Relaxed structures: SiO2

In SiO2, one Si atom in 8 (site 1 of 2) was replaced by Ga or Ge. All runs used one cell of 24 atoms, in which the atoms and the lattice relaxed.

Ga substituting for Si (site 1 of 2) in SiO2 (P212121), 1 in 8, spin-polarized, relaxed in PBEsol (VASP):
24
Lattice="7.1595 -0.0007 0.004 -0.0007 7.161 -0.0066 0.0041 -0.0066 7.3377" pbc="T T T"
Si 0.215 3.794 0.036
Si 3.352 6.91 0.011
O 4.563 0.738 0.446
O 6.161 2.791 0.426
O 2.559 6.434 1.343
Si 5.358 1.775 1.394
O 0.944 4.288 1.398
O 6.434 0.985 2.309
O 4.276 2.585 2.283
Si 1.771 5.371 2.272
O 2.811 4.574 3.219
O 0.77 6.186 3.243
Si 3.816 3.371 3.626
Si 6.937 0.24 3.658
O 5.108 3.943 4.398
O 0.594 1.331 4.546
O 5.673 6.856 4.488
O 3.029 2.308 4.575
Si 1.811 1.793 5.506
Ga 5.385 5.368 5.498
O 2.301 0.551 6.417
O 1.322 2.983 6.485
O 6.838 5.056 6.549
O 3.923 5.622 6.555

Ge substituting for Si (site 1 of 2) in SiO2 (P212121), 1 in 8, relaxed in PBEsol (VASP):
24
Lattice="7.0422 -0.0112 0 -0.0113 7.1382 0 0 0 7.1432" pbc="T T T"
Si 0.088 3.892 0.008
Si 3.415 6.809 0.007
O 4.702 0.6 0.387
O 5.854 2.952 0.387
Si 5.278 1.776 1.347
O 0.598 4.662 1.333
O 2.904 6.038 1.332
Si 1.752 5.35 2.232
O 6.5 1.215 2.258
O 4.058 2.336 2.26
O 2.435 4.237 3.183
O 1.07 6.464 3.183
Si 6.946 0.355 3.561
Si 3.613 3.198 3.562
O 4.945 3.964 4.102
O 5.603 6.729 4.104
O 0.481 1.373 4.693
O 3.037 2.193 4.696
Ge 5.274 5.346 5.107
Si 1.758 1.782 5.605
O 6.684 5.009 6.064
O 3.863 5.682 6.063
O 2.198 0.542 6.551
O 1.316 3.021 6.552
